Relaxed structures: Rh3Pt

Films of Rh3Pt with (0001) faces were cut to different thicknesses. Each has the bulk's composition, and bare surfaces. The in-plane lattice was held at the bulk's, and all atoms relaxed.

Rh3Pt (P63/mmc), relaxed in r2SCAN:
{"group": "P6_3/mmc", "cell": {"a": 5.422, "c": 4.451}, "sites": [["Pt", "2c", "1/3", "2/3", 0.25], ["Rh", "6h", 0.1655, 0.331, 0.75]]}

Rh3Pt (P63/mmc), relaxed in PBEsol:
{"group": "P6_3/mmc", "cell": {"a": 5.396, "c": 4.422}, "sites": [["Pt", "2c", "1/3", "2/3", 0.25], ["Rh", "6h", 0.1656, 0.3311, 0.75]]}

Rh3Pt (P63/mmc), relaxed in r2SCAN+SOC:
{"group": "P6_3/mmc", "cell": {"a": 5.427, "c": 4.447}, "sites": [["Pt", "2c", "1/3", "2/3", 0.25], ["Rh", "6h", 0.1655, 0.331, 0.75]]}

The (0001) surface of Rh3Pt (P63/mmc), 4.4 Å film, relaxed in r2SCAN:
8
Lattice="5.4218 0 0 -2.7109 4.6955 0 0 0 15.211" pbc="T T F"
Pt 2.711 1.565 6.45
Rh 0 1.558 6.549
Rh -1.362 3.917 6.549
Rh 1.362 3.917 6.549
Rh 1.349 0.779 8.662
Rh 4.073 0.779 8.662
Rh 2.711 3.138 8.662
Pt 0 3.13 8.761

The (0001) surface of Rh3Pt (P63/mmc), 4.4 Å film, relaxed in PBEsol:
8
Lattice="5.3959 0 0 -2.6979 4.673 0 0 0 15.211" pbc="T T F"
Rh 0 1.551 6.549
Pt 2.698 1.558 6.471
Rh -1.355 3.897 6.549
Rh 1.355 3.897 6.549
Rh 1.343 0.775 8.662
Rh 4.053 0.775 8.662
Pt 0 3.115 8.74
Rh 2.698 3.122 8.662

The (0001) surface of Rh3Pt (P63/mmc), 4.4 Å film, relaxed in r2SCAN+SOC:
8
Lattice="5.4265 0 0 -2.7133 4.6995 0 0 0 15.211" pbc="T T F"
Rh 0 1.561 6.549
Pt 2.713 1.566 6.457
Rh -1.361 3.919 6.549
Rh 1.361 3.919 6.549
Rh 1.352 0.781 8.662
Rh 4.074 0.781 8.662
Rh 2.713 3.138 8.662
Pt 0 3.133 8.754

The (0001) surface of Rh3Pt (P63/mmc), 6.6 Å film, relaxed in r2SCAN:
12
Lattice="5.4218 0 0 -2.7109 4.6955 0 0 0 17.422" pbc="T T F"
Rh 0 1.55 6.534
Pt 2.711 1.565 6.482
Rh -1.369 3.92 6.534
Rh 1.369 3.92 6.534
Rh 1.348 0.778 8.711
Rh 4.074 0.778 8.711
Pt 0 3.13 8.711
Rh 2.711 3.139 8.711
Rh 0 1.55 10.888
Pt 2.711 1.565 10.94
Rh -1.369 3.92 10.888
Rh 1.369 3.92 10.888

The (0001) surface of Rh3Pt (P63/mmc), 6.6 Å film, relaxed in PBEsol:
12
Lattice="5.3959 0 0 -2.6979 4.673 0 0 0 17.422" pbc="T T F"
Rh 0 1.545 6.548
Pt 2.698 1.558 6.504
Rh -1.36 3.9 6.548
Rh 1.36 3.9 6.548
Rh 1.341 0.774 8.711
Rh 4.055 0.774 8.711
Pt 0 3.115 8.711
Rh 2.698 3.124 8.711
Rh 0 1.545 10.874
Pt 2.698 1.558 10.918
Rh -1.36 3.9 10.874
Rh 1.36 3.9 10.874

The (0001) surface of Rh3Pt (P63/mmc), 6.6 Å film, relaxed in r2SCAN+SOC:
12
Lattice="5.4265 0 0 -2.7133 4.6995 0 0 0 17.422" pbc="T T F"
Rh 0 1.553 6.535
Pt 2.713 1.566 6.483
Rh -1.368 3.923 6.535
Rh 1.368 3.923 6.535
Rh 1.348 0.779 8.711
Rh 4.078 0.779 8.711
Pt 0 3.133 8.711
Rh 2.713 3.142 8.711
Rh 0 1.553 10.888
Pt 2.713 1.566 10.94
Rh -1.368 3.923 10.888
Rh 1.368 3.923 10.888

The (0001) surface of Rh3Pt (P63/mmc), 8.8 Å film, relaxed in r2SCAN:
16
Lattice="5.4218 0 0 -2.7109 4.6955 0 0 0 19.633" pbc="T T F"
Rh 0 1.543 6.512
Pt 2.711 1.565 6.468
Rh -1.375 3.924 6.512
Rh 1.375 3.924 6.512
Rh 1.346 0.777 8.717
Rh 4.075 0.777 8.717
Pt 0 3.13 8.696
Rh 2.711 3.141 8.717
Rh 0 1.555 10.916
Pt 2.711 1.565 10.937
Rh -1.364 3.918 10.916
Rh 1.364 3.918 10.916
Rh 1.336 0.771 13.121
Rh 4.086 0.771 13.121
Rh 2.711 3.153 13.121
Pt 0 3.13 13.165

The (0001) surface of Rh3Pt (P63/mmc), 8.8 Å film, relaxed in PBEsol:
16
Lattice="5.3959 0 0 -2.6979 4.673 0 0 0 19.633" pbc="T T F"
Rh 0 1.538 6.534
Pt 2.698 1.558 6.498
Rh -1.366 3.904 6.534
Rh 1.366 3.904 6.534
Rh 1.34 0.774 8.723
Rh 4.055 0.774 8.723
Pt 0 3.115 8.707
Rh 2.698 3.125 8.723
Rh 0 1.548 10.91
Pt 2.698 1.558 10.926
Rh -1.357 3.899 10.91
Rh 1.357 3.899 10.91
Rh 1.332 0.769 13.099
Rh 4.064 0.769 13.099
Pt 0 3.115 13.135
Rh 2.698 3.135 13.099

The (0001) surface of Rh3Pt (P63/mmc), 8.8 Å film, relaxed in r2SCAN+SOC:
16
Lattice="5.4265 0 0 -2.7133 4.6995 0 0 0 19.633" pbc="T T F"
Rh 0 1.547 6.519
Pt 2.713 1.566 6.475
Rh -1.373 3.926 6.519
Rh 1.373 3.926 6.519
Rh 1.348 0.778 8.717
Rh 4.079 0.778 8.717
Pt 0 3.133 8.701
Rh 2.713 3.143 8.717
Rh 0 1.556 10.916
Pt 2.713 1.566 10.932
Rh -1.366 3.921 10.916
Rh 1.366 3.921 10.916
Rh 1.34 0.774 13.114
Rh 4.086 0.774 13.114
Rh 2.713 3.152 13.114
Pt 0 3.133 13.158
